Crystal record: Sc3Co (P63/mmc)

This crystal was derived from Mn3Sn (P63/mmc) by replacing Mn by Sc, then replacing Sn by Co.

We optimised the atoms and lattice with plane-wave r2SCAN in our DFT code, keeping the symmetry. For comparison we relaxed it with the hybrid HSE06 (our DFT code), PBEsol (our DFT code) and the machine-learned potential PET-OMat-S.

Computing times, on virtual CPUs of a shared AMD EPYC server
Method | k-points | One run
r2SCAN (our DFT code) | 6×6×7 | 39 s on 1 CPU
PBEsol (our DFT code) | 6×6×7 | 23 s on 1 CPU
MVS (VASP) | 6×6×7 | not given
r2SCAN+rVV10 (our DFT code) | 6×6×7 | 57 s on 1 CPU
HSE06 (our DFT code) | 5×5×6 | 34 s on 4 CPUs
PET-OMat-S | n/a | under 1 s on 1 CPU
PBEsol+DMFT (w2dynamics) | 8×6×6 | not given
One run is the wall time to compute the 8-atom cell from scratch, at fixed geometry with those k-points, plus any analysis of its bands, orbitals and charges, which differs between methods. DMFT's k-points and times are for primitive cells, which can have fewer atoms, and one run covers its bands and all the iterations of its loop.

A machine-learned potential finds that this structure, once disturbed, distorts and gains at least 127 meV per atom. The properties listed below are for a state with no moment on Co. HSE06 tends to make a metal's bands too wide and its moments too large, so a GGA is often nearer to measurement. The density of states is a broadened average over interpolated bands, and can be 20% or more from the value at the Fermi level itself. A review of the runs doubts the density of states from HSE06 (our DFT code), as the k-mesh, or the interpolation on it, may be too coarse.

{"space_group": "P63/mmc (No. 194)", "abc_angstrom": [6.482, 6.482, 4.233], "angles": [90, 90, 120], "sites": [["Sc", "6h", 0.3681, 0.1841, 0.25], ["Co", "2c", 0.3333, 0.6667, 0.25]]}

At 0 K, r2SCAN finds it unstable, with imaginary vibration at the zone centre (down to 109i cm⁻¹). In r2SCAN it is unstable against its elements.

Property | r2SCAN | HSE06 | PBEsol | PET-OMat-S
Formation energy (eV/atom) | 0.062 | 0.169 | −0.012 | −0.013
Volume per atom (Å³) | 19.25 | 20.17 | 18.47 | 19.37
Density of states at E_F (states/eV per atom) | 1.42 | 0.63 | 1.45 | n/a
Highest phonon at Γ (cm⁻¹) | 272 | n/a | 275 | 256

It has no band gap in r2SCAN, and the states at the Fermi level are mainly Sc d. It has none in HSE06 either. Dynamical mean-field theory (PBEsol+DMFT in w2dynamics; U = 7.3 eV and J = 0.88 eV on Co d) describes the paramagnet at 600 K. Such results depend on U and J. The paramagnet is a Fermi liquid. It has a mass enhancement of 1.1 and no large unscreened d moment.